Crystal record: AgZn2AlS2O2 (Fmm2)

This crystal was derived from AgZn2AlS4 (I-42m) by replacing 50% of the S by O in an ordered pattern.

We optimised the atoms and lattice with plane-wave r2SCAN in our DFT code, keeping the symmetry. We then ran the hybrid HSE06 (our DFT code) on the result. For comparison we relaxed it with PBEsol (our DFT code).

Computing times, on virtual CPUs of a shared AMD EPYC server
Method | k-points | One run
r2SCAN (our DFT code) | 7×7×7 | 63 s on 1 CPU
PBEsol (our DFT code) | 7×7×7 | 49 s on 1 CPU
r2SCAN+D4 (our DFT code) | 7×7×7 | 34 s on 1 CPU
LMBJ (VASP) | 7×7×7 | not given
PBE0 (VASP) | 4×4×4 | not given
HSE06 (our DFT code) | 4×4×4 | 82 s on 1 CPU
One run is the wall time to compute the 8-atom cell from scratch, at fixed geometry with those k-points, plus any analysis of its bands, orbitals and charges, which differs between methods.

The formation energy's elemental references include the S8 molecule.

Orthorhombic, Fmm2 (No. 42), with a = 7.200 Å, b = 7.562 Å, c = 9.312 Å
Al 4a (0, 0, 0.474)
O 8c (0, 0.197, 0.372)
S 8d (0.265, 0, 0.134)
Zn 8b (1/4, 1/4, 0.276)
Ag 4a (0, 0, 0.963)

Al has 2 O at 1.76 and 2 S at 2.25 Å; Zn has 2 O at 2.05 and 2 S at 2.31 Å; Ag has 2 O at 2.45 and 2 S at 2.49 Å.

Band gap (eV): r2SCAN gives 0.61, HSE06 gives 1.26, PBEsol gives 0.09
Formation energy (eV/atom): r2SCAN gives −1.320, PBEsol gives −1.153
Volume per atom (Å³): r2SCAN gives 15.84, PBEsol gives 15.63
Bulk modulus (GPa): PBEsol gives 93
Harmonic-mean electron mass (m_e): r2SCAN gives 0.237
Harmonic-mean hole mass (m_e): r2SCAN gives 0.69

In r2SCAN the gap is indirect; the valence edge is mainly S p and Ag d. PBE0 typically makes a semiconductor's gap 0.5 eV too wide. The hybrid PBE0 in the program VASP disagrees on the band gap, giving 1.93 eV. LMBJ in the program VASP disagrees on the band gap, giving 1.62 eV.

At 0 K, r2SCAN finds no imaginary vibration at the zone centre. Its r2SCAN energy of mixing from AgZn2AlS4 and AgZn2AlO4 in the I-42m structure is +65 meV/atom.